Trigonal Cd3Ga3Si2SbO14 from first principles

Cd3Ga3Si2SbO14 was built from Ca3Ga3Si2SbO14 (P321) by replacing Ca by Ba, then replacing Ba by Cd.

The geometry is from r2SCAN (VASP, 520 eV cutoff) under symmetry constraints. Single-point runs followed with G0W0@r2SCAN (VASP). Values from PBEsol (VASP) follow a separate relaxation.

Computing times, on virtual CPUs of a shared Intel Xeon server
Method | k-points | One run
r2SCAN (VASP) | 3×3×4 | 5.6 min on 2 CPUs
PBEsol (VASP) | 3×3×4 | 4.4 min on 1 CPU
LAK (VASP) | 3×3×4 | 6.1 min on 2 CPUs
TASK (VASP) | 3×3×4 | 3.6 min on 2 CPUs
r2SCAN0 (VASP) | 2×2×3 | 4.1 min on 16 CPUs
HSE06 (VASP) | 2×2×3 | 3.8 min on 16 CPUs
G0W0@r2SCAN (VASP) | 2×2×3 | 19 min on 16 CPUs
evGW@r2SCAN (VASP) | 2×2×2 | 27 min on 16 CPUs
G0W0+BSE (VASP) | 3×3×4 | 23 min on 16 CPUs
One run is the wall time to compute the 23-atom cell from scratch, at fixed geometry with those k-points, plus any analysis of its bands, orbitals and charges, which differs between methods. The time of a method with +BSE in its name includes its semilocal bands and screening, but not the run whose gap it borrows.

The G0W0@r2SCAN gap is rough, as its basis and k-mesh aren't fully converged. Spin-orbit coupling is left out of the properties listed below, though the crystal holds Sb. Optical values are for the mean permittivity over polarisations, from direct transitions, broadened by 0.1 eV or more, and lack excitons, local fields and phonons. They have a k-mesh of their own (4×4×6), which can leave them a few per cent off. For G0W0@r2SCAN they come from the transitions of r2SCAN, all moved by the difference between the direct gaps, which can jump by a few tenths of an eV where that gap changes its k-point or its bands. The onset of absorption is not the band gap. In tests on known crystals, it was typically 23% too low in PBEsol and 8% too low in r2SCAN. In tests on transparent crystals, the index at 589 nm was typically 11% too high in PBEsol and 6% too high in r2SCAN.

{"space_group": "P321 (No. 150)", "abc_angstrom": [8.057, 8.057, 4.955], "angles": [90, 90, 120], "sites": [["O", "2d", 0.6667, 0.3333, 0.2332], ["O", "6g", 0.2255, 0.0811, 0.2373], ["O", "6g", 0.3324, 0.4803, 0.3052], ["Si", "2d", 0.3333, 0.6667, 0.4435], ["Cd", "3e", 0, 0.4254, 0], ["Ga", "3f", 0, 0.7437, 0.5], ["Sb", "1a", 0, 0, 0]]}

At 0 K, the machine-learned potential SevenNet-0 finds it unstable, with imaginary vibration at the zone centre (down to 36i cm⁻¹).

Property | r2SCAN | G0W0@r2SCAN | PBEsol
Band gap (eV) | 2.73 | 4.19 | 2.06
Formation energy (eV/atom) | −2.093 | n/a | −1.926
Volume per atom (Å³) | 12.11 | n/a | 12.05
Onset of strong absorption (10 per μm), in eV | 4.42 | 5.48 | 3.77
Reflectance at 589 nm (%) | 9.5 | 7.9 | 12.2
Refractive index at 589 nm | 1.89 | 1.78 | 2.07

In r2SCAN the gap is indirect; the valence edge is mainly O p; the conduction edge is mainly O s and Cd s. evGW@r2SCAN tends to overestimate gaps. The self-consistent evGW@r2SCAN in the program VASP gives a band gap of 4.77 eV. Excitons were added by the Bethe-Salpeter equation (G0W0+BSE, in VASP), on r2SCAN bands moved rigidly to the gap of G0W0@r2SCAN. The equation's k-mesh and limited bands can put its refractive index 5% off, or 10% near the absorption edge. Too narrow a borrowed gap puts the excitons too low by as much, and an index too high. In G0W0+BSE, the mean refractive index at 589 nm is 1.91.